Relaxed structures: NbSnO4

Hydrostatic pressure was applied to NbSnO4. The atoms and the lattice relaxed at each pressure.

NbSnO4 (Cmmm), at 3 GPa, relaxed in PBEsol (VASP):
{"group": "Cmmm", "cell": {"a": 6.758, "b": 6.871, "c": 3.084}, "sites": [["Nb", "2c", 0, 0.5, 0.5], ["O", "4h", 0.2061, 0, 0.5], ["O", "4i", 0, 0.3007, 0], ["Sn", "2a", 0, 0, 0]]}

NbSnO4 (Cmmm), at 6 GPa, relaxed in PBEsol (VASP):
{"group": "Cmmm", "cell": {"a": 6.728, "b": 6.838, "c": 3.069}, "sites": [["Nb", "2c", 0, 0.5, 0.5], ["O", "4h", 0.2059, 0, 0.5], ["O", "4i", 0, 0.2997, 0], ["Sn", "2a", 0, 0, 0]]}

NbSnO4 (Cmmm), at 9 GPa, relaxed in PBEsol (VASP):
{"group": "Cmmm", "cell": {"a": 6.7, "b": 6.808, "c": 3.056}, "sites": [["Nb", "2c", 0, 0.5, 0.5], ["O", "4h", 0.2058, 0, 0.5], ["O", "4i", 0, 0.299, 0], ["Sn", "2a", 0, 0, 0]]}
